Relaxed structures from a DFT study of Si on O's site in ZrO2 (Pca21)

They can include metastable forms and reference structures, such as a clean host or a free molecule. Learned potentials proposed many of the starting structures, and made any amorphous part.

A periodic cell (O127SiZr64, charge +3, atomic moments summing to 0.6 μB), relaxed in r2SCAN:
192
Lattice="0 10.1442 10.1948 0 10.1442 -10.1948 -10.5722 10.1442 0" pbc="T T T"
O -1.104 10.463 -8.924
O -3.857 14.982 -8.918
O -6.511 15.426 -8.916
O -7.251 18.122 -8.344
O -1.736 12.817 -8.131
Si -0.496 11.657 -7.867
Zr -8.074 16.379 -7.656
Zr -0.079 8.819 -7.624
Zr -3.154 11.3 -7.575
Zr -5.484 14.089 -7.635
O -1.29 10.647 -6.566
O -4.057 15.033 -6.366
O -6.708 15.409 -6.365
O -9.29 20.032 -6.346
O -0.72 8.038 -5.821
O -3.414 12.338 -5.781
O -6.008 13.035 -5.824
O -8.667 17.402 -5.844
O -3.359 17.413 -5.839
O -5.999 18.087 -5.816
O -8.569 22.476 -5.793
O -0.646 13.182 -5.663
Zr -2.511 8.938 -5.052
Zr -7.778 14.032 -5.1
Zr -2.479 14.043 -5.075
Zr -10.407 16.397 -5.1
Zr -5.122 16.397 -5.087
Zr -7.757 19.079 -5.086
Zr -10.323 21.532 -5.082
Zr -5.19 11.357 -5.029
O -1.221 10.337 -3.914
O -1.226 5.276 -3.824
O -3.874 9.962 -3.807
O -6.521 10.312 -3.802
O -9.171 15.03 -3.82
O -3.873 15.02 -3.809
O -6.521 15.406 -3.813
O -1.241 15.428 -3.82
O -9.134 20.126 -3.816
O -3.86 20.1 -3.822
O -6.496 20.466 -3.82
O -9.137 25.187 -3.804
O -1.95 7.971 -3.293
O -7.221 13.016 -3.29
O -1.96 13.04 -3.253
O -9.868 17.421 -3.29
O -4.573 17.4 -3.274
O -7.227 18.094 -3.254
O -1.937 18.092 -3.278
O -7.203 23.177 -3.267
O -4.611 12.323 -3.228
O -9.843 22.486 -3.242
Zr -0.172 3.897 -2.568
Zr -2.809 6.259 -2.573
Zr -0.151 8.99 -2.584
Zr -8.063 11.303 -2.595
Zr -0.169 14.039 -2.565
Zr -2.808 16.389 -2.56
Zr -5.443 19.095 -2.556
Zr -5.447 8.946 -2.535
Zr -2.811 11.334 -2.548
Zr -5.464 14.046 -2.534
Zr -8.104 16.398 -2.543
Zr -8.073 21.476 -2.545
O -1.43 5.271 -1.284
O -4.06 9.948 -1.266
O -6.7 10.34 -1.261
O -1.415 10.333 -1.313
O -9.371 15.027 -1.257
O -4.075 15.043 -1.268
O -6.723 15.406 -1.263
O -1.421 15.407 -1.277
O -9.348 20.094 -1.28
O -4.059 20.095 -1.278
O -6.699 20.472 -1.275
O -9.343 25.148 -1.277
O -0.712 7.95 -0.755
O -8.64 12.333 -0.751
O -0.744 2.896 -0.736
O -3.359 7.251 -0.73
O -6.004 7.95 -0.716
O -3.355 12.33 -0.712
O -6.013 13.041 -0.694
O -0.705 13.035 -0.722
O -8.652 17.393 -0.702
O -3.353 17.412 -0.717
O -5.996 18.099 -0.713
O -0.71 18.106 -0.704
O -8.62 22.457 -0.702
O -3.336 22.46 -0.679
O -5.989 23.162 -0.732
O -8.624 27.523 -0.695
Zr -10.37 11.31 -0.29
Zr -2.504 3.922 -0.075
Zr -5.153 21.449 -0.05
Zr -5.12 6.249 -0.023
Zr -7.76 8.961 0.004
Zr -2.477 8.966 -0.023
Zr -5.127 11.325 -0.006
Zr -7.781 14.033 -0.003
Zr -2.484 14.032 -0.003
Zr -10.426 16.417 -0.008
Zr -5.146 16.389 0.003
Zr -7.78 19.111 -0.019
Zr -2.496 19.057 -0.019
Zr -10.412 21.476 -0.009
Zr -7.767 24.163 0
Zr -10.405 26.509 -0.045
O -1.272 5.197 1.272
O -3.86 9.948 1.277
O -9.164 10.076 1.25
O -6.493 10.319 1.292
O -1.226 10.328 1.256
O -9.184 14.987 1.32
O -3.872 15.029 1.275
O -6.528 15.386 1.282
O -1.228 15.434 1.276
O -9.158 20.084 1.273
O -3.912 20.068 1.273
O -6.521 20.487 1.276
O -9.155 25.163 1.271
O -4.597 7.241 1.81
O -1.93 7.941 1.804
O -4.614 12.328 1.835
O -7.348 13.012 1.849
O -1.945 13.043 1.832
O -9.892 17.36 1.849
O -4.574 17.398 1.83
O -7.237 18.096 1.818
O -9.874 22.474 1.83
O -4.608 22.525 1.794
O -7.226 23.191 1.842
O -9.847 27.519 1.794
O -1.922 18.184 1.856
Zr -2.843 6.282 2.529
Zr -5.435 8.952 2.547
Zr -0.163 8.968 2.537
Zr -2.812 11.332 2.536
Zr -0.163 14.04 2.541
Zr -2.81 16.398 2.533
Zr -5.505 19.064 2.539
Zr -8.105 21.475 2.544
Zr -8.036 11.268 2.606
Zr -5.458 14.025 2.553
Zr -8.081 16.407 2.557
Zr -0.14 4.13 2.665
O -1.401 5.329 3.814
O -4.066 9.96 3.826
O -6.683 10.326 3.833
O -1.428 10.34 3.807
O -4.062 15.039 3.804
O -6.702 15.408 3.833
O -1.418 15.439 3.825
O -9.364 20.114 3.808
O -6.719 20.481 3.835
O -9.351 25.177 3.825
O -9.317 15.086 3.879
O -4.093 20.085 3.862
O -0.699 7.99 4.399
O -3.345 12.334 4.377
O -5.976 13.038 4.377
O -0.703 13.051 4.386
O -8.641 17.428 4.368
O -3.342 17.407 4.385
O -6.003 18.088 4.357
O -8.645 22.475 4.394
Zr -2.49 8.972 5.081
Zr -5.112 11.33 5.101
Zr -2.48 14.039 5.083
Zr -7.739 14.051 5.124
Zr -5.125 16.396 5.088
Zr -7.777 19.108 5.087
Zr -10.421 21.473 5.083
Zr -10.401 16.46 5.151
O -9.163 20.1 6.34
O -1.236 10.341 6.363
O -3.865 15.029 6.364
O -6.493 15.404 6.379
O -4.571 12.321 6.94
O -1.946 13.044 6.928
O -4.577 17.403 6.921
O -7.221 18.095 6.922
O -9.856 17.399 6.953
O -9.886 22.442 6.982
Zr -0.185 8.943 7.604
Zr -2.809 11.331 7.629
Zr -5.444 14.023 7.635
Zr -8.066 16.398 7.664
O -1.428 10.299 8.905
O -4.036 15.006 8.914
O -6.685 15.394 8.926
O -9.288 20.013 8.851

A periodic cell (O63SiZr32), relaxed in r2SCAN:
96
Lattice="10.5722 0 0 5.2861 -10.1442 0 5.2861 0 -10.1948" pbc="T T T"
Zr 13.359 -6.287 -10.179
O 19.817 -9.96 -9.03
O 9.263 -4.822 -8.959
O 6.7 -0.23 -8.998
O 14.622 -9.953 -8.949
O 17.286 -5.314 -8.901
O 12.03 -5.198 -8.893
O 14.649 -4.894 -8.904
O 11.926 -0.248 -8.949
O 16.611 -7.948 -8.381
O 5.961 -2.878 -8.365
O 13.915 -2.154 -8.399
O 13.87 -7.286 -8.342
O 11.242 -2.932 -8.323
O 8.616 -2.164 -8.346
O 8.926 -7.411 -8.22
Si 10.556 -8.151 -8.065
Zr 18.236 -9.047 -7.659
Zr 7.689 -3.848 -7.659
Zr 10.378 -1.197 -7.671
Zr 5.128 -1.085 -7.688
Zr 13.023 -9.025 -7.613
Zr 15.681 -6.256 -7.643
Zr 13.119 -3.824 -7.63
Zr 10.447 -5.777 -7.531
O 9.112 -9.983 -6.387
O 14.449 -9.949 -6.409
O 6.491 -5.264 -6.375
O 14.448 -4.882 -6.365
O 11.778 -0.182 -6.407
O 11.871 -5.16 -6.266
O 9.099 -4.75 -6.299
O 6.587 -0.343 -6.346
O 4.574 -2.196 -5.857
O 7.235 -7.964 -5.827
O 15.173 -7.24 -5.805
O 7.222 -2.916 -5.789
O 12.507 -2.839 -5.812
O 9.89 -2.138 -5.773
O 12.604 -8.029 -5.718
O 9.91 -7.076 -5.618
Zr 10.75 -8.905 -5.211
Zr 16.013 -8.958 -5.116
Zr 8.094 -6.251 -5.089
Zr 13.393 -6.25 -5.073
Zr 5.451 -3.871 -5.106
Zr 8.084 -1.191 -5.108
Zr 13.396 -1.183 -5.102
Zr 10.738 -3.819 -5.014
O 9.357 -9.925 -3.865
O 14.616 -9.947 -3.868
O 11.979 -0.189 -3.878
O 6.704 -5.265 -3.806
O 12.008 -5.25 -3.777
O 9.351 -4.853 -3.775
O 14.643 -4.878 -3.82
O 6.69 -0.181 -3.837
O 5.979 -7.993 -3.258
O 11.271 -7.95 -3.255
O 13.928 -7.243 -3.259
O 5.995 -2.883 -3.263
O 3.36 -2.176 -3.271
O 8.637 -2.204 -3.268
O 8.602 -7.229 -3.221
O 11.304 -2.884 -3.232
Zr 7.797 -8.979 -2.612
Zr 13.02 -8.945 -2.602
Zr 5.137 -6.259 -2.566
Zr 10.399 -6.259 -2.554
Zr 5.137 -1.154 -2.599
Zr 10.389 -1.184 -2.611
Zr 7.766 -3.908 -2.544
Zr 13.078 -3.887 -2.535
O 14.422 -9.999 -1.371
O 1.301 -0.301 -1.375
O 9.176 -9.943 -1.307
O 11.809 -5.287 -1.255
O 3.876 -4.894 -1.284
O 6.512 -0.185 -1.296
O 6.498 -5.28 -1.25
O 9.14 -4.892 -1.243
O 7.217 -7.986 -0.759
O 4.544 -7.266 -0.77
O 12.524 -7.973 -0.696
O 9.86 -7.257 -0.694
O 1.963 -2.935 -0.678
O 7.216 -2.904 -0.715
O 4.596 -2.182 -0.736
O 9.872 -2.193 -0.744
Zr 5.447 -9.03 -0.266
Zr 8.081 -1.183 -0.058
Zr 10.721 -8.973 -0.031
Zr 13.38 -6.239 -0.046
Zr 5.455 -3.866 -0.024
Zr 10.728 -3.888 -0.005
Zr 2.818 -1.184 -0.04

A periodic cell (O63SiZr32, charge +2), relaxed in r2SCAN:
96
Lattice="10.5722 0 0 5.2861 -10.1442 0 5.2861 0 -10.1948" pbc="T T T"
Zr 16.074 -9.01 -10.169
Zr 16.078 -3.878 -10.183
Zr 13.315 -1.309 -10.168
Zr 8.133 -1.211 -10.152
Si 11.017 -6.794 -10.098
Zr 13.677 -6.228 -10.135
Zr 18.685 -6.247 -10.114
Zr 10.677 -3.953 -10.125
O 14.673 -9.964 -8.893
O 19.888 -10.033 -8.864
O 12.102 -5.288 -8.891
O 17.284 -5.273 -8.865
O 14.724 -4.906 -8.882
O 12.006 -0.219 -8.894
O 6.676 -0.105 -8.886
O 9.217 -4.651 -8.787
O 16.584 -7.973 -8.355
O 6 -2.855 -8.357
O 11.278 -2.9 -8.363
O 13.924 -2.235 -8.351
O 8.634 -7.272 -8.347
O 13.965 -7.286 -8.324
O 8.585 -2.089 -8.269
Zr 10.317 -6.172 -7.678
Zr 13.131 -9 -7.623
Zr 18.326 -8.981 -7.615
Zr 15.76 -6.279 -7.571
Zr 13.065 -3.896 -7.598
Zr 7.724 -3.841 -7.578
Zr 5.107 -1.216 -7.575
Zr 10.425 -1.215 -7.616
O 11.763 -5.248 -6.366
O 14.431 -4.902 -6.361
O 6.518 -0.193 -6.352
O 9.143 -9.971 -6.33
O 14.442 -9.939 -6.346
O 6.5 -5.245 -6.299
O 9.122 -4.887 -6.31
O 11.793 -0.191 -6.345
O 12.451 -7.932 -5.939
O 7.199 -7.949 -5.823
O 9.833 -7.286 -5.831
O 15.15 -7.256 -5.759
O 12.494 -2.886 -5.802
O 4.56 -2.2 -5.793
O 9.86 -2.184 -5.78
O 7.193 -2.869 -5.738
Zr 10.722 -8.962 -5.099
Zr 16.025 -8.975 -5.076
Zr 8.102 -6.282 -5.06
Zr 13.326 -6.262 -5.146
Zr 5.436 -3.876 -5.059
Zr 10.719 -3.903 -5.087
Zr 8.084 -1.172 -5.082
Zr 13.358 -1.199 -5.07
O 9.333 -9.951 -3.786
O 14.642 -9.983 -3.795
O 11.994 -5.281 -3.812
O 9.353 -4.91 -3.794
O 14.587 -4.873 -3.843
O 6.702 -0.205 -3.794
O 11.993 -0.2 -3.803
O 6.686 -5.277 -3.748
O 6.046 -7.973 -3.278
O 11.304 -7.963 -3.296
O 13.914 -7.304 -3.347
O 8.638 -2.235 -3.262
O 8.651 -7.275 -3.222
O 5.98 -2.918 -3.207
O 11.281 -2.924 -3.242
O 3.343 -2.2 -3.244
Zr 5.057 -6.29 -2.721
Zr 7.794 -8.989 -2.555
Zr 10.461 -6.258 -2.566
Zr 7.786 -3.885 -2.556
Zr 10.409 -1.242 -2.572
Zr 13.045 -8.977 -2.526
Zr 13.058 -3.914 -2.528
Zr 5.104 -1.202 -2.526
O 14.373 -10.087 -1.271
O 3.888 -4.971 -1.281
O 9.203 -4.863 -1.266
O 1.271 -0.255 -1.29
O 9.143 -9.946 -1.226
O 11.811 -5.275 -1.248
O 6.495 -0.242 -1.242
O 6.422 -5.593 -1.099
O 4.58 -7.513 -0.938
O 12.535 -7.964 -0.709
O 9.9 -7.311 -0.74
O 7.207 -3.034 -0.71
O 1.971 -2.909 -0.682
O 4.564 -2.22 -0.688
O 9.882 -2.186 -0.68
O 7.092 -7.878 -0.489
Zr 5.348 -9.328 -0.026

A periodic cell (O127SiZr64, charge +4), relaxed in r2SCAN:
192
Lattice="0 10.1442 10.1948 0 10.1442 -10.1948 -10.5722 10.1442 0" pbc="T T T"
O -3.861 14.994 -8.892
O -6.518 15.42 -8.91
O -1.045 10.468 -8.732
O -7.213 18.093 -8.392
O -1.818 12.809 -8.219
Zr -8.093 16.402 -7.678
Zr -0.135 8.779 -7.593
Zr -3.197 11.327 -7.629
Zr -5.513 14.086 -7.627
Si -0.503 11.625 -7.474
O -9.9 20.69 -6.65
O -1.64 10.563 -6.419
O -4.105 15.055 -6.361
O -6.762 15.435 -6.344
O -6.866 20.38 -6.308
O -0.621 12.837 -6.12
O -8.808 17.66 -6.025
O -3.515 12.42 -5.859
O -0.763 8.035 -5.813
O -6.061 13.041 -5.826
O -3.364 17.406 -5.819
O -6.015 18.051 -5.805
O -8.614 22.499 -5.691
Zr -2.548 8.991 -5.107
Zr -7.802 14.026 -5.094
Zr -2.537 14.034 -5.127
Zr -10.451 16.406 -5.086
Zr -5.132 16.383 -5.08
Zr -5.227 11.365 -5.035
Zr -7.71 18.987 -4.948
Zr -10.48 21.65 -4.721
O -9.138 20.173 -3.926
O -1.21 5.259 -3.81
O -3.87 9.979 -3.808
O -1.229 10.235 -3.805
O -6.527 10.319 -3.782
O -9.171 15.041 -3.817
O -3.84 14.978 -3.82
O -6.51 15.386 -3.798
O -1.252 15.37 -3.825
O -3.845 20.089 -3.796
O -6.459 20.432 -3.768
O -9.158 25.164 -3.803
O -1.7 12.82 -3.578
O -9.786 17.456 -3.359
O -1.934 7.914 -3.326
O -4.531 12.362 -3.263
O -7.207 12.999 -3.281
O -4.563 17.372 -3.268
O -1.93 18.083 -3.272
O -7.166 23.151 -3.282
O -7.171 18.044 -3.23
O -9.763 22.531 -3.077
Zr -8.088 11.308 -2.554
Zr -2.807 16.391 -2.563
Zr -0.172 3.877 -2.541
Zr -2.809 6.259 -2.55
Zr -5.46 8.94 -2.527
Zr -0.17 8.91 -2.545
Zr -2.812 11.311 -2.539
Zr -5.454 14.026 -2.524
Zr -0.169 14.105 -2.504
Zr -8.099 16.345 -2.521
Zr -5.388 19.073 -2.512
Zr -8.009 21.469 -2.521
O -1.435 5.239 -1.272
O -4.061 9.959 -1.267
O -1.423 10.322 -1.276
O -9.356 15.026 -1.267
O -4.07 15.043 -1.268
O -6.711 15.399 -1.258
O -1.43 15.394 -1.275
O -9.34 20.081 -1.32
O -4.045 20.091 -1.262
O -6.69 20.444 -1.257
O -9.339 25.156 -1.26
O -6.712 10.34 -1.236
O -0.735 7.931 -0.767
O -3.358 12.356 -0.769
O -0.745 13.016 -0.763
O -6.018 23.149 -0.754
O -0.704 2.891 -0.652
O -3.362 7.259 -0.726
O -5.995 7.951 -0.724
O -8.658 12.331 -0.7
O -6.01 13.023 -0.707
O -8.669 17.402 -0.738
O -3.362 17.421 -0.737
O -5.999 18.092 -0.695
O -0.727 18.096 -0.713
O -8.603 22.427 -0.658
O -3.356 22.454 -0.686
O -8.638 27.55 -0.735
Zr -10.369 11.293 -0.102
Zr -2.515 3.884 -0.033
Zr -5.123 6.257 -0.007
Zr -7.762 8.965 0.02
Zr -2.501 8.971 0.007
Zr -5.127 11.315 0.012
Zr -7.762 14.026 -0.009
Zr -2.497 14.027 0.028
Zr -10.43 16.413 -0.021
Zr -5.143 16.388 0.01
Zr -7.793 19.104 -0.008
Zr -2.502 19.052 -0.006
Zr -10.417 21.462 -0.021
Zr -5.176 21.453 -0.049
Zr -7.774 24.156 0.014
Zr -10.403 26.527 -0.031
O -1.285 5.241 1.255
O -3.863 9.958 1.295
O -9.069 10.076 1.278
O -6.469 10.348 1.334
O -1.231 10.332 1.278
O -9.172 15.006 1.269
O -3.877 15.039 1.284
O -6.525 15.394 1.284
O -1.228 15.427 1.285
O -9.181 20.081 1.265
O -3.927 20.062 1.264
O -6.541 20.483 1.287
O -9.163 25.173 1.284
O -4.691 22.544 1.745
O -9.832 27.552 1.719
O -4.585 7.256 1.825
O -1.942 7.942 1.809
O -4.588 12.36 1.805
O -7.327 13.047 1.843
O -1.95 13.043 1.839
O -9.9 17.363 1.827
O -4.583 17.41 1.82
O -7.263 18.09 1.818
O -1.919 18.159 1.84
O -9.902 22.483 1.812
O -7.265 23.201 1.855
Zr -0.122 4.098 2.501
Zr -2.843 6.279 2.548
Zr -0.182 8.959 2.544
Zr -2.835 16.397 2.548
Zr -5.532 19.065 2.549
Zr -8.134 21.478 2.539
Zr -5.469 8.948 2.563
Zr -2.824 11.337 2.561
Zr -8.042 11.36 2.646
Zr -5.455 14.038 2.555
Zr -0.169 14.039 2.557
Zr -8.092 16.405 2.563
O -1.425 5.187 3.817
O -4.137 9.979 3.849
O -1.461 10.323 3.839
O -4.076 15.044 3.824
O -9.367 15.053 3.843
O -6.715 15.399 3.833
O -1.444 15.448 3.844
O -9.402 20.114 3.826
O -6.786 20.483 3.85
O -9.375 25.261 3.842
O -4.212 20.13 3.858
O -6.013 12.98 4.321
O -3.385 17.452 4.347
O -0.735 7.937 4.371
O -3.364 12.339 4.391
O -0.723 13.05 4.387
O -8.666 17.412 4.369
O -6.044 18.08 4.359
O -8.693 22.504 4.366
Zr -2.5 8.962 5.104
Zr -5.13 11.341 5.142
Zr -7.752 14.044 5.12
Zr -2.49 14.034 5.103
Zr -10.416 16.43 5.128
Zr -5.137 16.409 5.101
Zr -7.803 19.106 5.1
Zr -10.438 21.476 5.102
O -1.226 10.33 6.409
O -3.86 15.037 6.381
O -6.495 15.404 6.387
O -9.166 20.102 6.372
O -4.552 12.328 6.938
O -9.872 17.39 6.934
O -4.578 17.416 6.915
O -7.226 18.093 6.92
O -1.934 13.032 6.952
O -9.867 22.465 6.96
Zr -0.169 8.941 7.64
Zr -2.796 11.323 7.658
Zr -5.438 14.041 7.65
Zr -8.067 16.402 7.658
O -4.052 15.007 8.944
O -6.696 15.394 8.935
O -9.336 20.066 8.904
O -1.411 10.331 9

A periodic cell (O63SiZr32, charge +4), relaxed in r2SCAN:
96
Lattice="10.5722 0 0 5.2861 -10.1442 0 5.2861 0 -10.1948" pbc="T T T"
O 11.917 -0.249 -8.95
O 14.635 -9.959 -8.923
O 11.988 -5.262 -8.932
O 17.275 -5.311 -8.916
O 9.297 -4.859 -8.948
O 14.62 -4.845 -8.929
O 6.703 -0.061 -8.942
O 19.998 -9.708 -8.846
O 16.453 -7.926 -8.415
O 13.792 -7.236 -8.355
O 5.999 -2.898 -8.409
O 11.264 -2.947 -8.352
O 8.605 -2.169 -8.359
O 13.929 -2.057 -8.339
O 8.734 -7.37 -8.206
Zr 17.942 -8.987 -7.654
Zr 7.738 -3.894 -7.672
Zr 13.095 -3.821 -7.657
Zr 10.371 -1.244 -7.661
Zr 13.135 -8.991 -7.583
Si 9.952 -8.458 -7.638
Zr 15.644 -6.19 -7.635
Zr 10.479 -5.914 -7.63
Zr 5.207 -1.254 -7.648
O 9.299 -9.635 -6.521
O 14.457 -9.966 -6.353
O 6.506 -5.245 -6.386
O 9.186 -4.856 -6.384
O 14.453 -4.836 -6.368
O 6.535 -0.181 -6.354
O 11.78 -0.193 -6.364
O 11.845 -5.174 -6.347
O 9.96 -7.321 -6.047
O 7.205 -2.872 -5.859
O 12.554 -7.95 -5.785
O 7.163 -7.941 -5.832
O 15.15 -7.251 -5.834
O 12.534 -2.842 -5.818
O 9.874 -2.185 -5.808
O 4.597 -2.095 -5.848
Zr 8.088 -6.261 -5.13
Zr 13.415 -6.24 -5.077
Zr 5.459 -3.871 -5.099
Zr 8.105 -1.212 -5.087
Zr 13.389 -1.195 -5.077
Zr 10.859 -8.951 -4.958
Zr 15.987 -8.942 -5.032
Zr 10.764 -3.837 -5.042
O 9.392 -9.992 -3.87
O 6.731 -5.285 -3.854
O 9.36 -4.907 -3.851
O 14.653 -9.974 -3.789
O 12.016 -5.262 -3.812
O 14.671 -4.889 -3.819
O 6.757 -0.182 -3.798
O 12.024 -0.18 -3.841
O 8.721 -7.322 -3.419
O 13.966 -7.267 -3.254
O 6.024 -2.895 -3.288
O 3.367 -2.203 -3.315
O 8.669 -2.22 -3.281
O 6.014 -7.983 -3.21
O 11.34 -7.95 -3.215
O 11.311 -2.901 -3.246
Zr 7.821 -8.969 -2.6
Zr 10.423 -6.232 -2.562
Zr 7.791 -3.914 -2.583
Zr 5.152 -1.209 -2.562
Zr 10.423 -1.221 -2.561
Zr 13.103 -8.959 -2.511
Zr 5.152 -6.252 -2.547
Zr 13.096 -3.9 -2.548
O 9.167 -9.967 -1.305
O 6.544 -5.258 -1.285
O 11.839 -5.298 -1.279
O 3.895 -4.904 -1.28
O 9.189 -4.877 -1.298
O 1.28 -0.243 -1.328
O 6.531 -0.203 -1.288
O 14.483 -9.974 -1.246
O 9.84 -7.27 -0.772
O 7.226 -7.961 -0.728
O 4.596 -7.258 -0.662
O 1.957 -2.909 -0.711
O 7.23 -2.879 -0.728
O 4.577 -2.188 -0.738
O 9.875 -2.177 -0.692
O 12.529 -7.996 -0.649
Zr 5.508 -9.016 -0.195
Zr 10.688 -8.991 -0.08
Zr 5.455 -3.88 -0.055
Zr 13.368 -6.254 -0.046
Zr 8.11 -6.249 -0.026
Zr 10.76 -3.909 -0.05
Zr 2.811 -1.183 -0.012
Zr 8.079 -1.22 -0.029

A periodic cell (O127SiZr64, charge +4), relaxed in r2SCAN:
192
Lattice="0 10.1442 10.1948 0 10.1442 -10.1948 -10.5722 10.1442 0" pbc="T T T"
O -3.876 14.991 -8.907
O -6.525 15.44 -8.91
O -1.164 10.586 -8.837
O -7.256 18.141 -8.337
O -1.844 12.917 -8.195
Zr -0.108 8.88 -7.63
Zr -3.197 11.292 -7.635
Si -0.633 11.835 -7.628
Zr -5.504 14.097 -7.629
Zr -8.091 16.402 -7.647
O -1.277 10.663 -6.516
O -4.074 15.044 -6.363
O -6.724 15.42 -6.36
O -9.335 20.104 -6.336
O -0.634 12.972 -6.037
O -0.726 8.059 -5.822
O -3.427 12.353 -5.83
O -6.017 13.043 -5.813
O -8.677 17.431 -5.836
O -3.363 17.417 -5.826
O -6.002 18.095 -5.815
O -8.608 22.484 -5.787
Zr -7.789 14.039 -5.093
Zr -2.506 14.037 -5.108
Zr -10.422 16.408 -5.096
Zr -5.132 16.407 -5.086
Zr -7.749 19.08 -5.077
Zr -2.518 8.915 -5.031
Zr -5.189 11.359 -5.035
Zr -10.309 21.479 -4.95
O -1.205 10.294 -3.868
O -1.226 5.273 -3.817
O -3.865 9.976 -3.805
O -6.518 10.329 -3.789
O -9.172 15.041 -3.819
O -3.852 15.003 -3.83
O -6.513 15.404 -3.811
O -1.228 15.388 -3.835
O -9.116 20.12 -3.784
O -3.86 20.098 -3.817
O -6.49 20.472 -3.806
O -9.142 25.186 -3.797
O -1.878 12.971 -3.396
O -1.949 7.952 -3.283
O -7.229 13.026 -3.269
O -9.87 17.423 -3.279
O -4.574 17.388 -3.268
O -7.22 18.09 -3.268
O -1.931 18.087 -3.275
O -7.204 23.175 -3.277
O -4.586 12.344 -3.25
O -9.827 22.505 -3.235
Zr -0.169 3.9 -2.553
Zr -2.816 6.248 -2.555
Zr -8.077 11.32 -2.567
Zr -8.097 16.397 -2.551
Zr -2.811 16.387 -2.57
Zr -5.442 19.087 -2.556
Zr -5.457 8.951 -2.526
Zr -0.155 8.964 -2.534
Zr -2.809 11.34 -2.544
Zr -5.46 14.046 -2.538
Zr -0.165 14.066 -2.537
Zr -8.05 21.491 -2.513
O -1.43 5.255 -1.277
O -4.07 9.961 -1.264
O -1.43 10.336 -1.292
O -9.356 15.031 -1.264
O -4.074 15.048 -1.275
O -6.718 15.417 -1.267
O -1.425 15.412 -1.282
O -9.357 20.111 -1.263
O -4.062 20.097 -1.285
O -6.704 20.466 -1.272
O -9.349 25.169 -1.265
O -6.718 10.342 -1.247
O -3.363 7.257 -0.722
O -6.009 7.958 -0.707
O -0.729 7.963 -0.735
O -8.666 12.325 -0.692
O -3.365 12.356 -0.742
O -6.022 13.037 -0.707
O -0.73 13.03 -0.749
O -8.661 17.414 -0.721
O -3.356 17.414 -0.724
O -6.003 18.104 -0.711
O -0.717 18.126 -0.692
O -8.633 22.473 -0.697
O -3.354 22.457 -0.674
O -6.016 23.163 -0.741
O -8.634 27.546 -0.698
O -0.713 2.899 -0.647
Zr -10.387 11.278 -0.19
Zr -2.516 3.906 -0.05
Zr -5.181 21.452 -0.063
Zr -5.128 6.255 -0.015
Zr -7.762 8.963 0.016
Zr -2.5 8.979 -0.004
Zr -5.128 11.331 -0.002
Zr -7.766 14.04 -0.015
Zr -2.495 14.043 0.007
Zr -10.42 16.435 -0.036
Zr -5.149 16.394 -0.002
Zr -7.791 19.123 -0.012
Zr -2.515 19.059 -0.025
Zr -10.425 21.484 0.003
Zr -7.781 24.179 0.013
Zr -10.406 26.534 -0.026
O -1.299 5.287 1.253
O -3.871 9.968 1.283
O -9.171 10.096 1.264
O -6.498 10.337 1.3
O -1.236 10.344 1.269
O -9.177 15.019 1.284
O -3.876 15.042 1.276
O -6.529 15.395 1.283
O -1.237 15.452 1.279
O -9.173 20.089 1.284
O -3.956 20.055 1.252
O -6.544 20.494 1.278
O -9.167 25.191 1.282
O -4.603 7.254 1.818
O -1.953 7.974 1.832
O -4.611 12.347 1.824
O -7.356 13.029 1.849
O -1.949 13.053 1.827
O -4.586 17.404 1.832
O -7.249 18.106 1.816
O -9.881 22.492 1.827
O -4.657 22.514 1.784
O -9.858 27.564 1.8
O -9.905 17.355 1.857
O -1.941 18.218 1.858
O -7.246 23.206 1.85
Zr -2.862 6.303 2.536
Zr -0.174 8.976 2.545
Zr -2.814 11.345 2.549
Zr -0.173 14.051 2.55
Zr -2.821 16.41 2.538
Zr -5.523 19.069 2.543
Zr -0.128 4.244 2.576
Zr -5.439 8.967 2.553
Zr -8.019 11.291 2.624
Zr -5.459 14.039 2.559
Zr -8.074 16.429 2.564
Zr -8.117 21.484 2.55
O -1.41 5.299 3.827
O -4.073 9.971 3.83
O -6.693 10.325 3.849
O -1.432 10.35 3.822
O -4.07 15.047 3.811
O -6.715 15.413 3.835
O -1.429 15.45 3.831
O -9.37 20.12 3.824
O -6.724 20.489 3.841
O -9.365 25.197 3.831
O -9.337 15.103 3.874
O -4.088 20.088 3.85
O -0.707 7.987 4.397
O -3.352 12.347 4.384
O -5.994 13.03 4.368
O -0.711 13.057 4.388
O -8.64 17.44 4.378
O -3.35 17.411 4.388
O -6.012 18.095 4.362
O -8.657 22.487 4.395
Zr -2.493 8.981 5.084
Zr -5.111 11.337 5.112
Zr -2.481 14.048 5.094
Zr -7.748 14.051 5.121
Zr -5.135 16.401 5.098
Zr -7.781 19.126 5.104
Zr -10.427 21.483 5.096
Zr -10.401 16.478 5.161
O -1.237 10.341 6.384
O -3.871 15.033 6.374
O -6.5 15.41 6.384
O -9.163 20.11 6.364
O -4.572 12.329 6.947
O -4.578 17.415 6.923
O -7.225 18.102 6.929
O -1.944 13.047 6.956
O -9.862 17.403 6.961
O -9.885 22.456 6.986
Zr -0.182 8.954 7.615
Zr -2.815 11.335 7.637
Zr -5.452 14.035 7.642
Zr -8.066 16.406 7.668
O -1.413 10.328 8.94
O -4.049 15.01 8.926
O -6.694 15.402 8.935
O -9.327 20.052 8.879
